Relaxed structures: Zr4GaSnC2

In Zr4GaSnC2, every Sn atom was replaced by Si, Cd or Pb. Each began in the structure of Zr4GaSnC2, and the atoms and the lattice relaxed within its symmetry.

Zr4GaSnC2 (P-6m2), relaxed in SG4 (VASP):
{"group": "P-6m2", "cell": {"a": 3.318, "c": 14.328}, "sites": [["C", "2i", "2/3", "1/3", 0.2438], ["Ga", "1a", 0, 0, 0], ["Sn", "1d", "1/3", "2/3", 0.5], ["Zr", "2g", 0, 0, 0.331], ["Zr", "2h", "1/3", "2/3", 0.157]]}

Zr4GaSiC2 (P-6m2), relaxed in SG4 (VASP):
{"group": "P-6m2", "cell": {"a": 3.292, "c": 13.788}, "sites": [["C", "2i", "2/3", "1/3", 0.2543], ["Ga", "1a", 0, 0, 0], ["Si", "1d", "1/3", "2/3", 0.5], ["Zr", "2g", 0, 0, 0.3476], ["Zr", "2h", "1/3", "2/3", 0.1638]]}

Zr4GaCdC2 (P-6m2), relaxed in PBEsol (VASP):
{"group": "P-6m2", "cell": {"a": 3.299, "c": 14.622}, "sites": [["C", "2i", "2/3", "1/3", 0.2411], ["Cd", "1d", "1/3", "2/3", 0.5], ["Ga", "1a", 0, 0, 0], ["Zr", "2g", 0, 0, 0.3263], ["Zr", "2h", "1/3", "2/3", 0.155]]}

Zr4GaCdC2 (P-6m2), relaxed in SG4 (VASP):
{"group": "P-6m2", "cell": {"a": 3.295, "c": 14.657}, "sites": [["C", "2i", "2/3", "1/3", 0.241], ["Cd", "1d", "1/3", "2/3", 0.5], ["Ga", "1a", 0, 0, 0], ["Zr", "2g", 0, 0, 0.3259], ["Zr", "2h", "1/3", "2/3", 0.1551]]}

Zr4GaPbC2 (P-6m2), relaxed in PBEsol (VASP):
{"group": "P-6m2", "cell": {"a": 3.336, "c": 14.419}, "sites": [["C", "2i", "2/3", "1/3", 0.2416], ["Ga", "1a", 0, 0, 0], ["Pb", "1d", "1/3", "2/3", 0.5], ["Zr", "2g", 0, 0, 0.3269], ["Zr", "2h", "1/3", "2/3", 0.1554]]}

Zr4GaPbC2 (P-6m2), relaxed in SG4 (VASP):
{"group": "P-6m2", "cell": {"a": 3.332, "c": 14.437}, "sites": [["C", "2i", "2/3", "1/3", 0.2417], ["Ga", "1a", 0, 0, 0], ["Pb", "1d", "1/3", "2/3", 0.5], ["Zr", "2g", 0, 0, 0.327], ["Zr", "2h", "1/3", "2/3", 0.1556]]}
